Relaxed structures: Mg4LaCu

In Mg4LaCu, one Mg atom in 24 (next to 2 Cu, 2 La and 8 Mg) was replaced by Ca, Ag or Sn. All runs used one cell of 36 atoms, in which the atoms and the lattice relaxed.

Mg4LaCu (P-62m), relaxed in r2SCAN:
{"group": "P-62m", "cell": {"a": 10.365, "c": 4.505}, "sites": [["Cu", "1a", 0, 0, 0], ["Cu", "2c", "1/3", "2/3", 0], ["La", "3f", 0, 0.5931, 0], ["Mg", "3f", 0, 0.2519, 0], ["Mg", "3g", 0, 0.8356, 0.5], ["Mg", "6k", 0.1848, 0.4807, 0.5]]}

Mg4LaCu (P-62m), relaxed in PBEsol:
{"group": "P-62m", "cell": {"a": 10.273, "c": 4.462}, "sites": [["Cu", "1a", 0, 0, 0], ["Cu", "2c", "1/3", "2/3", 0], ["La", "3f", 0, 0.5927, 0], ["Mg", "3f", 0, 0.2534, 0], ["Mg", "3g", 0, 0.834, 0.5], ["Mg", "6k", 0.1847, 0.4809, 0.5]]}

Mg4LaCu (P-62m), relaxed in r2SCAN+D3(BJ):
{"group": "P-62m", "cell": {"a": 10.266, "c": 4.478}, "sites": [["Cu", "1a", 0, 0, 0], ["Cu", "2c", "1/3", "2/3", 0], ["La", "3f", 0, 0.5937, 0], ["Mg", "3f", 0, 0.2526, 0], ["Mg", "3g", 0, 0.8353, 0.5], ["Mg", "6k", 0.184, 0.4804, 0.5]]}

Mg4LaCu (P-62m), relaxed in HSE06:
{"group": "P-62m", "cell": {"a": 10.402, "c": 4.522}, "sites": [["Cu", "1a", 0, 0, 0], ["Cu", "2c", "1/3", "2/3", 0], ["La", "3f", 0, 0.4064, 0], ["Mg", "3f", 0, 0.7466, 0], ["Mg", "3g", 0, 0.1657, 0.5], ["Mg", "6k", 0.184, 0.7038, 0.5]]}

Ca substituting for Mg (next to 2 Cu, 2 La and 8 Mg) in Mg4LaCu (P-62m), 1 in 24, relaxed in r2SCAN:
{"group": "Amm2", "cell": {"a": 9.062, "b": 17.899, "c": 10.497}, "sites": [["Ca", "2b", 0.5, 0, 0.1701], ["Cu", "4c", 0.2445, 0, 0.9928], ["Cu", "8f", 0.2494, 0.1687, 0.5045], ["La", "4c", 0.2376, 0, 0.4128], ["La", "8f", 0.2503, 0.2037, 0.7972], ["Mg", "2a", 0, 0, 0.1626], ["Mg", "4c", 0.25, 0, 0.7449], ["Mg", "4d", 0, 0.0824, 0.9141], ["Mg", "4d", 0, 0.0932, 0.6147], ["Mg", "4d", 0, 0.148, 0.3348], ["Mg", "4d", 0, 0.2414, 0.0546], ["Mg", "4e", 0.5, 0.0826, 0.9084], ["Mg", "4e", 0.5, 0.0929, 0.6078], ["Mg", "4e", 0.5, 0.1532, 0.3403], ["Mg", "4e", 0.5, 0.2364, 0.0596], ["Mg", "8f", 0.2401, 0.1275, 0.1227]]}

Ca substituting for Mg (next to 2 Cu, 2 La and 8 Mg) in Mg4LaCu (P-62m), 1 in 24, relaxed in PBEsol:
{"group": "Amm2", "cell": {"a": 8.984, "b": 17.735, "c": 10.387}, "sites": [["Ca", "2b", 0.5, 0, 0.1705], ["Cu", "4c", 0.2444, 0, 0.9932], ["Cu", "8f", 0.2495, 0.1685, 0.5042], ["La", "4c", 0.2373, 0, 0.4128], ["La", "8f", 0.2504, 0.2038, 0.7971], ["Mg", "2a", 0, 0, 0.164], ["Mg", "4c", 0.2501, 0, 0.7436], ["Mg", "4d", 0, 0.0833, 0.9137], ["Mg", "4d", 0, 0.0933, 0.6144], ["Mg", "4d", 0, 0.1483, 0.3347], ["Mg", "4d", 0, 0.2411, 0.0552], ["Mg", "4e", 0.5, 0.0834, 0.9085], ["Mg", "4e", 0.5, 0.0926, 0.6075], ["Mg", "4e", 0.5, 0.1531, 0.3393], ["Mg", "4e", 0.5, 0.237, 0.0596], ["Mg", "8f", 0.2419, 0.128, 0.1239]]}

Ca substituting for Mg (next to 2 Cu, 2 La and 8 Mg) in Mg4LaCu (P-62m), 1 in 24, relaxed in HSE06:
{"group": "Amm2", "cell": {"a": 9.125, "b": 17.936, "c": 10.54}, "sites": [["Ca", "2b", 0.5, 0, 0.1696], ["Cu", "4c", 0.2434, 0, 0.9922], ["Cu", "8f", 0.2496, 0.1687, 0.5045], ["La", "4c", 0.2346, 0, 0.4131], ["La", "8f", 0.2505, 0.2034, 0.7976], ["Mg", "2a", 0, 0, 0.1642], ["Mg", "4c", 0.25, 0, 0.7435], ["Mg", "4d", 0, 0.0832, 0.9139], ["Mg", "4d", 0, 0.093, 0.6155], ["Mg", "4d", 0, 0.1482, 0.334], ["Mg", "4d", 0, 0.2411, 0.0555], ["Mg", "4e", 0.5, 0.0834, 0.9068], ["Mg", "4e", 0.5, 0.0924, 0.6073], ["Mg", "4e", 0.5, 0.1535, 0.3392], ["Mg", "4e", 0.5, 0.2361, 0.0602], ["Mg", "8f", 0.2405, 0.1282, 0.1238]]}

Ag substituting for Mg (next to 2 Cu, 2 La and 8 Mg) in Mg4LaCu (P-62m), 1 in 24, relaxed in r2SCAN:
{"group": "Amm2", "cell": {"a": 9.005, "b": 17.913, "c": 10.303}, "sites": [["Ag", "2b", 0.5, 0, 0.1681], ["Cu", "4c", 0.2457, 0, 0.9987], ["Cu", "8f", 0.2507, 0.1655, 0.4981], ["La", "4c", 0.2549, 0, 0.4035], ["La", "8f", 0.2508, 0.2034, 0.7966], ["Mg", "2a", 0, 0, 0.1648], ["Mg", "4c", 0.2513, 0, 0.7475], ["Mg", "4d", 0, 0.0824, 0.9177], ["Mg", "4d", 0, 0.092, 0.6101], ["Mg", "4d", 0, 0.148, 0.3313], ["Mg", "4d", 0, 0.2402, 0.0559], ["Mg", "4e", 0.5, 0.0812, 0.9279], ["Mg", "4e", 0.5, 0.0922, 0.6128], ["Mg", "4e", 0.5, 0.1462, 0.3292], ["Mg", "4e", 0.5, 0.2419, 0.055], ["Mg", "8f", 0.2535, 0.1243, 0.1273]]}

Ag substituting for Mg (next to 2 Cu, 2 La and 8 Mg) in Mg4LaCu (P-62m), 1 in 24, relaxed in PBEsol:
{"group": "Amm2", "cell": {"a": 8.916, "b": 17.751, "c": 10.207}, "sites": [["Ag", "2a", 0, 0, 0.8316], ["Cu", "4c", 0.2537, 0, 0.001], ["Cu", "8f", 0.2493, 0.1656, 0.5019], ["La", "4c", 0.2441, 0, 0.5965], ["La", "8f", 0.2492, 0.2036, 0.2036], ["Mg", "2b", 0.5, 0, 0.8336], ["Mg", "4c", 0.249, 0, 0.2539], ["Mg", "4d", 0, 0.0819, 0.0731], ["Mg", "4d", 0, 0.0923, 0.3869], ["Mg", "4d", 0, 0.146, 0.6707], ["Mg", "4d", 0, 0.2419, 0.945], ["Mg", "4e", 0.5, 0.0831, 0.0829], ["Mg", "4e", 0.5, 0.0919, 0.3904], ["Mg", "4e", 0.5, 0.1482, 0.6688], ["Mg", "4e", 0.5, 0.2402, 0.9438], ["Mg", "8f", 0.2458, 0.1248, 0.8717]]}

Ag substituting for Mg (next to 2 Cu, 2 La and 8 Mg) in Mg4LaCu (P-62m), 1 in 24, relaxed in HSE06:
{"group": "Amm2", "cell": {"a": 9.052, "b": 17.957, "c": 10.349}, "sites": [["Ag", "2b", 0.5, 0, 0.1682], ["Cu", "4c", 0.2456, 0, 0.9981], ["Cu", "8f", 0.2505, 0.1658, 0.4986], ["La", "4c", 0.2543, 0, 0.4035], ["La", "8f", 0.2506, 0.2032, 0.7968], ["Mg", "2a", 0, 0, 0.1658], ["Mg", "4c", 0.2511, 0, 0.7461], ["Mg", "4d", 0, 0.083, 0.9169], ["Mg", "4d", 0, 0.0917, 0.6105], ["Mg", "4d", 0, 0.1481, 0.3308], ["Mg", "4d", 0, 0.2399, 0.0565], ["Mg", "4e", 0.5, 0.0819, 0.9265], ["Mg", "4e", 0.5, 0.0918, 0.6128], ["Mg", "4e", 0.5, 0.1463, 0.3289], ["Mg", "4e", 0.5, 0.2414, 0.0559], ["Mg", "8f", 0.2535, 0.1248, 0.1278]]}

Sn substituting for Mg (next to 2 Cu, 2 La and 8 Mg) in Mg4LaCu (P-62m), 1 in 24, relaxed in r2SCAN:
{"group": "Amm2", "cell": {"a": 9.034, "b": 17.987, "c": 10.262}, "sites": [["Cu", "4c", 0.2489, 0, 0.9942], ["Cu", "8f", 0.2494, 0.1649, 0.5028], ["La", "4c", 0.2448, 0, 0.5976], ["La", "8f", 0.2507, 0.2033, 0.2033], ["Mg", "2b", 0.5, 0, 0.8336], ["Mg", "4c", 0.2496, 0, 0.2495], ["Mg", "4d", 0, 0.0831, 0.0804], ["Mg", "4d", 0, 0.0919, 0.3874], ["Mg", "4d", 0, 0.1493, 0.6711], ["Mg", "4d", 0, 0.2416, 0.9446], ["Mg", "4e", 0.5, 0.0824, 0.0789], ["Mg", "4e", 0.5, 0.0913, 0.3887], ["Mg", "4e", 0.5, 0.1475, 0.6685], ["Mg", "4e", 0.5, 0.2416, 0.9448], ["Mg", "8f", 0.2503, 0.1278, 0.8749], ["Sn", "2a", 0, 0, 0.8313]]}

Sn substituting for Mg (next to 2 Cu, 2 La and 8 Mg) in Mg4LaCu (P-62m), 1 in 24, relaxed in PBEsol:
{"group": "Amm2", "cell": {"a": 8.972, "b": 17.808, "c": 10.162}, "sites": [["Cu", "4c", 0.2486, 0, 0.9941], ["Cu", "8f", 0.2493, 0.1651, 0.5026], ["La", "4c", 0.2446, 0, 0.5975], ["La", "8f", 0.251, 0.2035, 0.2034], ["Mg", "2b", 0.5, 0, 0.8322], ["Mg", "4c", 0.2494, 0, 0.2511], ["Mg", "4d", 0, 0.084, 0.0812], ["Mg", "4d", 0, 0.092, 0.3877], ["Mg", "4d", 0, 0.1496, 0.671], ["Mg", "4d", 0, 0.2415, 0.9442], ["Mg", "4e", 0.5, 0.0831, 0.0799], ["Mg", "4e", 0.5, 0.0911, 0.3893], ["Mg", "4e", 0.5, 0.1479, 0.6685], ["Mg", "4e", 0.5, 0.2417, 0.9442], ["Mg", "8f", 0.25, 0.1285, 0.8741], ["Sn", "2a", 0, 0, 0.83]]}

Sn substituting for Mg (next to 2 Cu, 2 La and 8 Mg) in Mg4LaCu (P-62m), 1 in 24, relaxed in r2SCAN+D3(BJ):
{"group": "Amm2", "cell": {"a": 8.974, "b": 17.82, "c": 10.177}, "sites": [["Cu", "4c", 0.249, 0, 0.9946], ["Cu", "8f", 0.2493, 0.1649, 0.5026], ["La", "4c", 0.2452, 0, 0.5977], ["La", "8f", 0.2508, 0.2031, 0.203], ["Mg", "2b", 0.5, 0, 0.8333], ["Mg", "4c", 0.2497, 0, 0.2503], ["Mg", "4d", 0, 0.0832, 0.0809], ["Mg", "4d", 0, 0.0916, 0.3873], ["Mg", "4d", 0, 0.1494, 0.6713], ["Mg", "4d", 0, 0.2415, 0.9441], ["Mg", "4e", 0.5, 0.0825, 0.0791], ["Mg", "4e", 0.5, 0.0911, 0.3887], ["Mg", "4e", 0.5, 0.1477, 0.6688], ["Mg", "4e", 0.5, 0.2415, 0.9443], ["Mg", "8f", 0.2503, 0.1281, 0.8747], ["Sn", "2a", 0, 0, 0.8313]]}

Sn substituting for Mg (next to 2 Cu, 2 La and 8 Mg) in Mg4LaCu (P-62m), 1 in 24, relaxed in HSE06:
{"group": "Amm2", "cell": {"a": 9.088, "b": 18.027, "c": 10.282}, "sites": [["Cu", "4c", 0.2486, 0, 0.9939], ["Cu", "8f", 0.2493, 0.1648, 0.5026], ["La", "4c", 0.2438, 0, 0.5988], ["La", "8f", 0.2511, 0.203, 0.2028], ["Mg", "2b", 0.5, 0, 0.8322], ["Mg", "4c", 0.2496, 0, 0.251], ["Mg", "4d", 0, 0.084, 0.081], ["Mg", "4d", 0, 0.0915, 0.3872], ["Mg", "4d", 0, 0.1496, 0.6722], ["Mg", "4d", 0, 0.2413, 0.9437], ["Mg", "4e", 0.5, 0.0832, 0.0793], ["Mg", "4e", 0.5, 0.0909, 0.3887], ["Mg", "4e", 0.5, 0.1477, 0.6692], ["Mg", "4e", 0.5, 0.2413, 0.9439], ["Mg", "8f", 0.25, 0.1284, 0.8743], ["Sn", "2a", 0, 0, 0.8313]]}
